Relaxed structures: Ga2Al5As4Sb3

In Ga2Al5As4Sb3, every Ga atom was replaced by B or In. Each began in the structure of Ga2Al5As4Sb3, and the atoms and the lattice relaxed within its symmetry.

Ga2Al5As4Sb3 (R3m), relaxed in N12 (VASP):
{"group": "R3m", "cell": {"a": 4.132, "c": 70.878}, "sites": [["Al", "3a", 0, 0, 0.1473], ["Al", "3a", 0, 0, 0.282], ["Al", "3a", 0, 0, 0.5706], ["Al", "3a", 0, 0, 0.7116], ["Al", "3a", 0, 0, 0.8589], ["As", "3a", 0, 0, 0.2476], ["As", "3a", 0, 0, 0.5361], ["As", "3a", 0, 0, 0.6773], ["As", "3a", 0, 0, 0.8244], ["Ga", "3a", 0, 0, 0.4295], ["Ga", "3a", 0, 0, 0.9999], ["Sb", "3a", 0, 0, 0.11], ["Sb", "3a", 0, 0, 0.3924], ["Sb", "3a", 0, 0, 0.9626]]}

Ga2Al5As4Sb3 (R3m), relaxed in HSE06 (our DFT code):
{"group": "R3m", "cell": {"a": 4.164, "c": 71.454}, "sites": [["Al", "3a", 0, 0, 0.1413], ["Al", "3a", 0, 0, 0.2881], ["Al", "3a", 0, 0, 0.4295], ["Al", "3a", 0, 0, 0.7177], ["Al", "3a", 0, 0, 0.8531], ["As", "3a", 0, 0, 0.1758], ["As", "3a", 0, 0, 0.3225], ["As", "3a", 0, 0, 0.464], ["As", "3a", 0, 0, 0.7522], ["Ga", "3a", 0, 0, 0], ["Ga", "3a", 0, 0, 0.5706], ["Sb", "3a", 0, 0, 0.0371], ["Sb", "3a", 0, 0, 0.6076], ["Sb", "3a", 0, 0, 0.8904]]}

Ga2Al5As4Sb3 (R3m), relaxed in LC-ωPBE (our DFT code):
{"group": "R3m", "cell": {"a": 4.098, "c": 70.529}, "sites": [["Al", "3a", 0, 0, 0.1414], ["Al", "3a", 0, 0, 0.2881], ["Al", "3a", 0, 0, 0.4294], ["Al", "3a", 0, 0, 0.7175], ["Al", "3a", 0, 0, 0.8533], ["As", "3a", 0, 0, 0.176], ["As", "3a", 0, 0, 0.3226], ["As", "3a", 0, 0, 0.464], ["As", "3a", 0, 0, 0.7521], ["Ga", "3a", 0, 0, 0.5708], ["Ga", "3a", 0, 0, 0.9999], ["Sb", "3a", 0, 0, 0.0368], ["Sb", "3a", 0, 0, 0.6074], ["Sb", "3a", 0, 0, 0.8907]]}

Ga2Al5As4Sb3 (R3m), relaxed in LDA (CP2K):
{"group": "R3m", "cell": {"a": 4.123, "c": 70.644}, "sites": [["Al", "3a", 0, 0, 0.1413], ["Al", "3a", 0, 0, 0.2881], ["Al", "3a", 0, 0, 0.4294], ["Al", "3a", 0, 0, 0.7175], ["Al", "3a", 0, 0, 0.8532], ["As", "3a", 0, 0, 0.1759], ["As", "3a", 0, 0, 0.3226], ["As", "3a", 0, 0, 0.464], ["As", "3a", 0, 0, 0.7521], ["Ga", "3a", 0, 0, 0.5707], ["Ga", "3a", 0, 0, 0], ["Sb", "3a", 0, 0, 0.037], ["Sb", "3a", 0, 0, 0.6076], ["Sb", "3a", 0, 0, 0.8905]]}

B2Al5As4Sb3 (R3m), relaxed in PBEsol (our DFT code):
{"group": "R3m", "cell": {"a": 3.966, "c": 69.36}, "sites": [["Al", "3a", 0, 0, 0.143], ["Al", "3a", 0, 0, 0.2856], ["Al", "3a", 0, 0, 0.5715], ["Al", "3a", 0, 0, 0.7116], ["Al", "3a", 0, 0, 0.8573], ["As", "3a", 0, 0, 0.2503], ["As", "3a", 0, 0, 0.5362], ["As", "3a", 0, 0, 0.6763], ["As", "3a", 0, 0, 0.8219], ["B", "3a", 0, 0, 0.001], ["B", "3a", 0, 0, 0.4276], ["Sb", "3a", 0, 0, 0.1044], ["Sb", "3a", 0, 0, 0.3948], ["Sb", "3a", 0, 0, 0.9684]]}

B2Al5As4Sb3 (R3m), relaxed in N12 (VASP):
{"group": "R3m", "cell": {"a": 3.942, "c": 68.848}, "sites": [["Al", "3a", 0, 0, 0.1432], ["Al", "3a", 0, 0, 0.2854], ["Al", "3a", 0, 0, 0.5714], ["Al", "3a", 0, 0, 0.7117], ["Al", "3a", 0, 0, 0.8573], ["As", "3a", 0, 0, 0.2502], ["As", "3a", 0, 0, 0.5361], ["As", "3a", 0, 0, 0.6764], ["As", "3a", 0, 0, 0.8219], ["B", "3a", 0, 0, 0.0011], ["B", "3a", 0, 0, 0.4277], ["Sb", "3a", 0, 0, 0.1046], ["Sb", "3a", 0, 0, 0.3948], ["Sb", "3a", 0, 0, 0.9683]]}

B2Al5As4Sb3 (R3m), relaxed in HSE06 (our DFT code):
{"group": "R3m", "cell": {"a": 3.979, "c": 69.348}, "sites": [["Al", "3a", 0, 0, 0.1427], ["Al", "3a", 0, 0, 0.2881], ["Al", "3a", 0, 0, 0.4284], ["Al", "3a", 0, 0, 0.7144], ["Al", "3a", 0, 0, 0.8569], ["As", "3a", 0, 0, 0.1781], ["As", "3a", 0, 0, 0.3236], ["As", "3a", 0, 0, 0.4638], ["As", "3a", 0, 0, 0.7497], ["B", "3a", 0, 0, 0.5725], ["B", "3a", 0, 0, 0.9991], ["Sb", "3a", 0, 0, 0.0318], ["Sb", "3a", 0, 0, 0.6053], ["Sb", "3a", 0, 0, 0.8956]]}

B2Al5As4Sb3 (R3m), relaxed in LC-ωPBE (our DFT code):
{"group": "R3m", "cell": {"a": 3.918, "c": 68.657}, "sites": [["Al", "3a", 0, 0, 0.1428], ["Al", "3a", 0, 0, 0.2877], ["Al", "3a", 0, 0, 0.4285], ["Al", "3a", 0, 0, 0.7144], ["Al", "3a", 0, 0, 0.8571], ["As", "3a", 0, 0, 0.1781], ["As", "3a", 0, 0, 0.3233], ["As", "3a", 0, 0, 0.4638], ["As", "3a", 0, 0, 0.7496], ["B", "3a", 0, 0, 0.5724], ["B", "3a", 0, 0, 0.9993], ["Sb", "3a", 0, 0, 0.0319], ["Sb", "3a", 0, 0, 0.6053], ["Sb", "3a", 0, 0, 0.8957]]}

B2Al5As4Sb3 (R3m), relaxed in LDA (CP2K):
{"group": "R3m", "cell": {"a": 3.941, "c": 68.633}, "sites": [["Al", "3a", 0, 0, 0.143], ["Al", "3a", 0, 0, 0.2858], ["Al", "3a", 0, 0, 0.5716], ["Al", "3a", 0, 0, 0.7118], ["Al", "3a", 0, 0, 0.8573], ["As", "3a", 0, 0, 0.2504], ["As", "3a", 0, 0, 0.5362], ["As", "3a", 0, 0, 0.6764], ["As", "3a", 0, 0, 0.8218], ["B", "3a", 0, 0, 0.001], ["B", "3a", 0, 0, 0.4275], ["Sb", "3a", 0, 0, 0.1044], ["Sb", "3a", 0, 0, 0.3946], ["Sb", "3a", 0, 0, 0.9683]]}

In2Al5As4Sb3 (R3m), relaxed in N12 (VASP):
{"group": "R3m", "cell": {"a": 4.211, "c": 72.425}, "sites": [["Al", "3a", 0, 0, 0.1403], ["Al", "3a", 0, 0, 0.2884], ["Al", "3a", 0, 0, 0.4301], ["Al", "3a", 0, 0, 0.7198], ["Al", "3a", 0, 0, 0.8506], ["As", "3a", 0, 0, 0.1741], ["As", "3a", 0, 0, 0.3219], ["As", "3a", 0, 0, 0.4639], ["As", "3a", 0, 0, 0.7536], ["In", "3a", 0, 0, 0.0014], ["In", "3a", 0, 0, 0.5702], ["Sb", "3a", 0, 0, 0.0402], ["Sb", "3a", 0, 0, 0.6087], ["Sb", "3a", 0, 0, 0.8869]]}

In2Al5As4Sb3 (R3m), relaxed in HSE06 (our DFT code):
{"group": "R3m", "cell": {"a": 4.244, "c": 72.973}, "sites": [["Al", "3a", 0, 0, 0.1406], ["Al", "3a", 0, 0, 0.2882], ["Al", "3a", 0, 0, 0.4301], ["Al", "3a", 0, 0, 0.7195], ["Al", "3a", 0, 0, 0.851], ["As", "3a", 0, 0, 0.1744], ["As", "3a", 0, 0, 0.3218], ["As", "3a", 0, 0, 0.4638], ["As", "3a", 0, 0, 0.7533], ["In", "3a", 0, 0, 0.0012], ["In", "3a", 0, 0, 0.5702], ["Sb", "3a", 0, 0, 0.0398], ["Sb", "3a", 0, 0, 0.6086], ["Sb", "3a", 0, 0, 0.8873]]}

In2Al5As4Sb3 (R3m), relaxed in LC-ωPBE (our DFT code):
{"group": "R3m", "cell": {"a": 4.178, "c": 71.977}, "sites": [["Al", "3a", 0, 0, 0.1488], ["Al", "3a", 0, 0, 0.2806], ["Al", "3a", 0, 0, 0.57], ["Al", "3a", 0, 0, 0.7118], ["Al", "3a", 0, 0, 0.8594], ["As", "3a", 0, 0, 0.2468], ["As", "3a", 0, 0, 0.5361], ["As", "3a", 0, 0, 0.6781], ["As", "3a", 0, 0, 0.8255], ["In", "3a", 0, 0, 0.4297], ["In", "3a", 0, 0, 0.9989], ["Sb", "3a", 0, 0, 0.1124], ["Sb", "3a", 0, 0, 0.3916], ["Sb", "3a", 0, 0, 0.9605]]}

In2Al5As4Sb3 (R3m), relaxed in LDA (CP2K):
{"group": "R3m", "cell": {"a": 4.203, "c": 72.195}, "sites": [["Al", "3a", 0, 0, 0.149], ["Al", "3a", 0, 0, 0.2806], ["Al", "3a", 0, 0, 0.57], ["Al", "3a", 0, 0, 0.7119], ["Al", "3a", 0, 0, 0.8595], ["As", "3a", 0, 0, 0.2467], ["As", "3a", 0, 0, 0.5361], ["As", "3a", 0, 0, 0.6782], ["As", "3a", 0, 0, 0.8256], ["In", "3a", 0, 0, 0.4297], ["In", "3a", 0, 0, 0.9987], ["Sb", "3a", 0, 0, 0.1127], ["Sb", "3a", 0, 0, 0.3913], ["Sb", "3a", 0, 0, 0.9601]]}

In2Al5As4Sb3 (R3m), held on the lattice of Ga2Al5As4Sb3, relaxed in N12 (VASP):
{"group": "R3m", "cell": {"a": 4.132, "c": 70.875}, "sites": [["Al", "3a", 0, 0, 0.1497], ["Al", "3a", 0, 0, 0.2801], ["Al", "3a", 0, 0, 0.5699], ["Al", "3a", 0, 0, 0.7116], ["Al", "3a", 0, 0, 0.8598], ["As", "3a", 0, 0, 0.2462], ["As", "3a", 0, 0, 0.536], ["As", "3a", 0, 0, 0.678], ["As", "3a", 0, 0, 0.8259], ["In", "3a", 0, 0, 0.4298], ["In", "3a", 0, 0, 0.9985], ["Sb", "3a", 0, 0, 0.1134], ["Sb", "3a", 0, 0, 0.3913], ["Sb", "3a", 0, 0, 0.9598]]}

In2Al5As4Sb3 (R3m), held on the lattice of Ga2Al5As4Sb3, relaxed in HSE06 (our DFT code):
{"group": "R3m", "cell": {"a": 4.164, "c": 71.454}, "sites": [["Al", "3a", 0, 0, 0.1404], ["Al", "3a", 0, 0, 0.2882], ["Al", "3a", 0, 0, 0.43], ["Al", "3a", 0, 0, 0.7197], ["Al", "3a", 0, 0, 0.8507], ["As", "3a", 0, 0, 0.1744], ["As", "3a", 0, 0, 0.3219], ["As", "3a", 0, 0, 0.464], ["As", "3a", 0, 0, 0.7536], ["In", "3a", 0, 0, 0.0014], ["In", "3a", 0, 0, 0.5703], ["Sb", "3a", 0, 0, 0.0399], ["Sb", "3a", 0, 0, 0.6086], ["Sb", "3a", 0, 0, 0.887]]}

In2Al5As4Sb3 (R3m), held on the lattice of Ga2Al5As4Sb3, relaxed in LC-ωPBE (our DFT code):
{"group": "R3m", "cell": {"a": 4.098, "c": 70.531}, "sites": [["Al", "3a", 0, 0, 0.1491], ["Al", "3a", 0, 0, 0.2804], ["Al", "3a", 0, 0, 0.57], ["Al", "3a", 0, 0, 0.7118], ["Al", "3a", 0, 0, 0.8595], ["As", "3a", 0, 0, 0.2465], ["As", "3a", 0, 0, 0.5361], ["As", "3a", 0, 0, 0.678], ["As", "3a", 0, 0, 0.8255], ["In", "3a", 0, 0, 0.4296], ["In", "3a", 0, 0, 0.9987], ["Sb", "3a", 0, 0, 0.1128], ["Sb", "3a", 0, 0, 0.3916], ["Sb", "3a", 0, 0, 0.9604]]}

In2Al5As4Sb3 (R3m), held on the lattice of Ga2Al5As4Sb3, relaxed in LDA (CP2K):
{"group": "R3m", "cell": {"a": 4.123, "c": 70.645}, "sites": [["Al", "3a", 0, 0, 0.1404], ["Al", "3a", 0, 0, 0.2881], ["Al", "3a", 0, 0, 0.43], ["Al", "3a", 0, 0, 0.7196], ["Al", "3a", 0, 0, 0.8506], ["As", "3a", 0, 0, 0.1744], ["As", "3a", 0, 0, 0.3218], ["As", "3a", 0, 0, 0.464], ["As", "3a", 0, 0, 0.7536], ["In", "3a", 0, 0, 0.0015], ["In", "3a", 0, 0, 0.5703], ["Sb", "3a", 0, 0, 0.04], ["Sb", "3a", 0, 0, 0.6086], ["Sb", "3a", 0, 0, 0.887]]}
